Relaxed structures: Sc3Rh2Pt

In Sc3Rh2Pt, every Sc atom was replaced by Ti or Hf. Each began in the structure of Sc3Rh2Pt, and the atoms and the lattice relaxed within its symmetry.

Sc3Rh2Pt (P4/mmm), relaxed in SOGGA11 (VASP):
{"group": "P4/mmm", "cell": {"a": 3.263, "c": 9.855}, "sites": [["Pt", "1d", 0.5, 0.5, 0.5], ["Rh", "2h", 0.5, 0.5, 0.1664], ["Sc", "1a", 0, 0, 0], ["Sc", "2g", 0, 0, 0.3322]]}

Sc3Rh2Pt (P4/mmm), relaxed in rev-vdW-DF2 (VASP):
{"group": "P4/mmm", "cell": {"a": 3.224, "c": 9.746}, "sites": [["Pt", "1d", 0.5, 0.5, 0.5], ["Rh", "2h", 0.5, 0.5, 0.1657], ["Sc", "1a", 0, 0, 0], ["Sc", "2g", 0, 0, 0.3306]]}

Ti3Rh2Pt (P4/mmm), relaxed in PBEsol (our DFT code):
{"group": "P4/mmm", "cell": {"a": 2.868, "c": 10.681}, "sites": [["Pt", "1d", 0.5, 0.5, 0.5], ["Rh", "2h", 0.5, 0.5, 0.1583], ["Ti", "1a", 0, 0, 0], ["Ti", "2g", 0, 0, 0.3234]]}

Ti3Rh2Pt (P4/mmm), relaxed in SOGGA11 (VASP):
{"group": "P4/mmm", "cell": {"a": 2.922, "c": 10.786}, "sites": [["Pt", "1d", 0.5, 0.5, 0.5], ["Rh", "2h", 0.5, 0.5, 0.1586], ["Ti", "1a", 0, 0, 0], ["Ti", "2g", 0, 0, 0.3249]]}

Ti3Rh2Pt (P4/mmm), relaxed in rev-vdW-DF2 (VASP):
{"group": "P4/mmm", "cell": {"a": 2.888, "c": 10.719}, "sites": [["Pt", "1d", 0.5, 0.5, 0.5], ["Rh", "2h", 0.5, 0.5, 0.1581], ["Ti", "1a", 0, 0, 0], ["Ti", "2g", 0, 0, 0.3234]]}

Hf3Rh2Pt (P4/mmm), unstable to distortion according to a learned potential, relaxed in PBEsol (our DFT code):
{"group": "P4/mmm", "cell": {"a": 3.237, "c": 9.875}, "sites": [["Hf", "1a", 0, 0, 0], ["Hf", "2g", 0, 0, 0.328], ["Pt", "1d", 0.5, 0.5, 0.5], ["Rh", "2h", 0.5, 0.5, 0.162]]}

Hf3Rh2Pt (P4/mmm), unstable to distortion according to a learned potential, relaxed in SOGGA11 (VASP):
{"group": "P4/mmm", "cell": {"a": 3.298, "c": 9.905}, "sites": [["Hf", "1a", 0, 0, 0], ["Hf", "2g", 0, 0, 0.3306], ["Pt", "1d", 0.5, 0.5, 0.5], ["Rh", "2h", 0.5, 0.5, 0.1625]]}

Hf3Rh2Pt (P4/mmm), unstable to distortion according to a learned potential, relaxed in rev-vdW-DF2 (VASP):
{"group": "P4/mmm", "cell": {"a": 3.247, "c": 9.941}, "sites": [["Hf", "1a", 0, 0, 0], ["Hf", "2g", 0, 0, 0.3278], ["Pt", "1d", 0.5, 0.5, 0.5], ["Rh", "2h", 0.5, 0.5, 0.1618]]}

Ti3Rh2Pt (P4/mmm), held on the lattice of Sc3Rh2Pt, relaxed in r2SCAN (our DFT code):
{"group": "P4/mmm", "cell": {"a": 3.229, "c": 9.755}, "sites": [["Pt", "1d", 0.5, 0.5, 0.5], ["Rh", "2h", 0.5, 0.5, 0.1608], ["Ti", "1a", 0, 0, 0], ["Ti", "2g", 0, 0, 0.3277]]}

Ti3Rh2Pt (P4/mmm), held on the lattice of Sc3Rh2Pt, relaxed in PBEsol (our DFT code):
{"group": "P4/mmm", "cell": {"a": 3.204, "c": 9.681}, "sites": [["Pt", "1d", 0.5, 0.5, 0.5], ["Rh", "2h", 0.5, 0.5, 0.1613], ["Ti", "1a", 0, 0, 0], ["Ti", "2g", 0, 0, 0.3271]]}

Ti3Rh2Pt (P4/mmm), held on the lattice of Sc3Rh2Pt, relaxed in SOGGA11 (VASP):
{"group": "P4/mmm", "cell": {"a": 3.263, "c": 9.856}, "sites": [["Pt", "1d", 0.5, 0.5, 0.5], ["Rh", "2h", 0.5, 0.5, 0.1589], ["Ti", "1a", 0, 0, 0], ["Ti", "2g", 0, 0, 0.3319]]}

Ti3Rh2Pt (P4/mmm), held on the lattice of Sc3Rh2Pt, relaxed in rev-vdW-DF2 (VASP):
{"group": "P4/mmm", "cell": {"a": 3.224, "c": 9.745}, "sites": [["Pt", "1d", 0.5, 0.5, 0.5], ["Rh", "2h", 0.5, 0.5, 0.1612], ["Ti", "1a", 0, 0, 0], ["Ti", "2g", 0, 0, 0.327]]}
